Relaxed structures: Ga3AlN3As

One point defect at a time was put into Ga3AlN3As: Ga vacancy (next to 4 N); Ga vacancy (next to 3 N). The perfect cell has 32 atoms. Its lattice was held, and the atoms relaxed.

Ga3AlN3As (P3m1), relaxed in PBEsol (VASP):
{"group": "P3m1", "cell": {"a": 3.313, "c": 11.317}, "sites": [["Al", "1a", 0, 0, 0.7607], ["As", "1c", "2/3", "1/3", 0.3206], ["Ga", "1a", 0, 0, 0.2055], ["Ga", "1c", "2/3", "1/3", 0.5404], ["Ga", "1c", "2/3", "1/3", 0.9812], ["N", "1a", 0, 0, 0.0332], ["N", "1a", 0, 0, 0.5916], ["N", "1c", "2/3", "1/3", 0.8067]]}

A neutral Ga vacancy (next to 4 N) in Ga3AlN3As (P3m1), 32-atom cell, relaxed in PBEsol (VASP):
{"group": "P3m1", "cell": {"a": 6.625, "c": 11.317}, "sites": [["Al", "1a", 0, 0, 0.2358], ["Al", "3d", 0.0005, 0.5002, 0.2301], ["As", "1b", "1/3", "2/3", 0.672], ["As", "3d", 0.3477, 0.1738, 0.6803], ["Ga", "1a", 0, 0, 0.7978], ["Ga", "1b", "1/3", "2/3", 0.4093], ["Ga", "3d", 0.0192, 0.5096, 0.8135], ["Ga", "3d", 0.3354, 0.1677, 0.4532], ["Ga", "3d", 0.3382, 0.1691, 0.0183], ["N", "1a", 0, 0, 0.4081], ["N", "1a", 0, 0, 0.9659], ["N", "1b", "1/3", "2/3", 0.227], ["N", "3d", 0.3308, 0.1654, 0.1931], ["N", "3d", 0.5054, 0.0108, 0.4064], ["N", "3d", 0.5075, 0.0149, 0.9733]]}

A neutral Ga vacancy (next to 3 N) in Ga3AlN3As (P3m1), 32-atom cell, relaxed in PBEsol (VASP):
{"group": "P3m1", "cell": {"a": 6.625, "c": 11.317}, "sites": [["Al", "1a", 0, 0, 0.2444], ["Al", "3d", 0.0015, 0.5008, 0.2444], ["As", "1b", "1/3", "2/3", 0.4891], ["As", "3d", 0.3518, 0.1759, 0.6894], ["Ga", "1a", 0, 0, 0.7985], ["Ga", "1b", "1/3", "2/3", 0.0284], ["Ga", "3d", 0.0735, 0.5367, 0.797], ["Ga", "3d", 0.3291, 0.1646, 0.4704], ["Ga", "3d", 0.3366, 0.1683, 0.0223], ["N", "1a", 0, 0, 0.4141], ["N", "1a", 0, 0, 0.9708], ["N", "1b", "1/3", "2/3", 0.201], ["N", "3d", 0.0013, 0.5006, 0.9734], ["N", "3d", 0.0075, 0.5038, 0.4154], ["N", "3d", 0.3332, 0.1666, 0.1997]]}
